Relaxed structures: URuGa

One point defect at a time was put into URuGa: Ga vacancy; Ru vacancy (next to 3 Ga and 6 U). The perfect cell has 27 atoms. In each cell the atoms and the lattice relaxed.

URuGa (P31m), spin-polarized, relaxed in PBEsol:
{"group": "P31m", "cell": {"a": 6.685, "c": 4.063}, "sites": [["Ga", "3c", 0, 0.7636, 0.0001], ["Ru", "1a", 0, 0, 0.5002], ["Ru", "2b", "1/3", "2/3", 0.9997], ["U", "3c", 0, 0.4241, 0.5]]}

A neutral Ga vacancy in URuGa (P31m), 27-atom cell, spin-polarized, relaxed in PBEsol:
26
Lattice="-3.7314 -5.9565 -3.439 -3.7196 -0.0288 6.9139 -3.7196 5.9732 -3.4819" pbc="T T T"
Ga -7.767 0.067 -5.178
Ru -7.361 1.856 -3.351
U -5.464 -0.094 -2.784
U -9.395 0.14 -2.741
U -5.467 3.359 -1.999
U -5.385 -2.855 -1.649
Ru -2.839 -1.363 -0.787
Ga -3.318 1.375 -0.752
Ga -7.609 -1.271 -0.734
Ga -7.353 1.44 -0.75
Ru -5.323 -0.188 -0.109
Ru -3.79 3.934 0.038
Ru -7.318 4.024 -0.037
Ru -9.492 0.309 0.178
U -5.464 -2.458 1.311
U -9.367 2.484 1.434
U -5.478 2.48 1.432
U -9.395 -2.303 1.492
Ga -3.318 0.036 1.567
Ga -7.353 0.071 1.622
Ga -7.767 -4.451 2.647
Ga -7.58 4.585 2.647
Ru -7.361 -1.975 3.283
Ru -3.79 2 3.388
Ru -7.318 1.98 3.503
U -5.467 -0.052 3.909

A neutral Ru vacancy (next to 3 Ga and 6 U) in URuGa (P31m), 27-atom cell, spin-polarized, relaxed in PBEsol:
{"group": "R3", "cell": {"a": 11.164, "c": 12.681}, "sites": [["Ga", "9b", 0.0683, 0.5867, 0.9824], ["Ga", "9b", 0.0686, 0.8129, 0.0188], ["Ga", "9b", 0.0741, 0.8462, 0.6615], ["Ru", "3a", 0, 0, 0.0442], ["Ru", "3a", 0, 0, 0.2741], ["Ru", "9b", 0.0069, 0.3364, 0.0069], ["Ru", "9b", 0.0513, 0.6852, 0.499], ["U", "9b", 0.1479, 0.0369, 0.4869], ["U", "9b", 0.1631, 0.4399, 0.8327], ["U", "9b", 0.1795, 0.0308, 0.8503]]}
